Relaxed structures: Ga3AsSb2

One point defect at a time was put into Ga3AsSb2: Ga vacancy (next to 4 Sb); As vacancy; Ga-on-Sb antisite (site 1 of 2). The perfect cell has 24 atoms. Its lattice was held, and the atoms relaxed.

Ga3AsSb2 (P3m1), relaxed in PBE (VASP):
{"group": "P3m1", "cell": {"a": 4.292, "c": 10.505}, "sites": [["As", "1c", "2/3", "1/3", 0.9163], ["Ga", "1a", 0, 0, 0.334], ["Ga", "1b", "1/3", "2/3", 0.9874], ["Ga", "1c", "2/3", "1/3", 0.6791], ["Sb", "1a", 0, 0, 0.589], ["Sb", "1b", "1/3", "2/3", 0.2442]]}

A neutral Ga vacancy (next to 4 Sb) in Ga3AsSb2 (P3m1), 24-atom cell, relaxed in PBE (VASP):
{"group": "P3m1", "cell": {"a": 8.584, "c": 10.505}, "sites": [["As", "1b", "1/3", "2/3", 0.9236], ["As", "3d", 0.3304, 0.1652, 0.9154], ["Ga", "1b", "1/3", "2/3", 0.6843], ["Ga", "1c", "2/3", "1/3", 0.9862], ["Ga", "3d", 0.0103, 0.5051, 0.3275], ["Ga", "3d", 0.1654, 0.3308, 0.9962], ["Ga", "3d", 0.3198, 0.1599, 0.6764], ["Sb", "1a", 0, 0, 0.5552], ["Sb", "1c", "2/3", "1/3", 0.2458], ["Sb", "3d", 0.1461, 0.2921, 0.2549], ["Sb", "3d", 0.5007, 0.0015, 0.5864]]}

A neutral As vacancy in Ga3AsSb2 (P3m1), 24-atom cell, relaxed in PBE (VASP):
23
Lattice="8.5836 0 0 -4.2918 7.4336 0 0 0 10.5048" pbc="T T T"
Ga 5.939 3.998 0.009
Sb -0.013 0.051 2.391
Sb 2.09 3.693 2.391
Sb 6.403 3.731 2.626
Sb 4.281 0 2.704
Ga 4.194 5.006 3.445
Ga 2.072 1.276 3.529
Ga 6.496 1.231 3.584
Ga 0.03 4.9 3.584
Sb 2.158 1.226 6.247
Sb 4.249 4.975 6.168
Sb 6.704 1.336 6.306
Sb 0.044 4.668 6.306
Ga 4.399 2.443 7.038
Ga -2.067 6.11 7.038
Ga 2.054 6.241 7.092
Ga 0.296 2.301 8.014
As 4.224 2.454 9.563
As 2.115 6.207 9.585
As -2.164 6.257 9.563
Ga -0.051 0.163 10.081
Ga 1.974 3.67 10.081
Ga 0.022 7.415 10.458

A neutral Ga-on-Sb antisite (site 1 of 2) in Ga3AsSb2 (P3m1), 24-atom cell, relaxed in PBE (VASP):
{"group": "P3m1", "cell": {"a": 8.584, "c": 10.505}, "sites": [["As", "1b", "1/3", "2/3", 0.9143], ["As", "3d", 0.3332, 0.1666, 0.9153], ["Ga", "1a", 0, 0, 0.348], ["Ga", "1a", 0, 0, 0.5837], ["Ga", "1b", "1/3", "2/3", 0.6751], ["Ga", "1c", "2/3", "1/3", 0.9878], ["Ga", "3d", 0.0024, 0.5012, 0.3338], ["Ga", "3d", 0.1668, 0.3336, 0.9874], ["Ga", "3d", 0.3142, 0.1571, 0.6774], ["Sb", "1c", "2/3", "1/3", 0.2455], ["Sb", "3d", 0.1644, 0.3288, 0.2449], ["Sb", "3d", 0.5017, 0.0034, 0.5896]]}
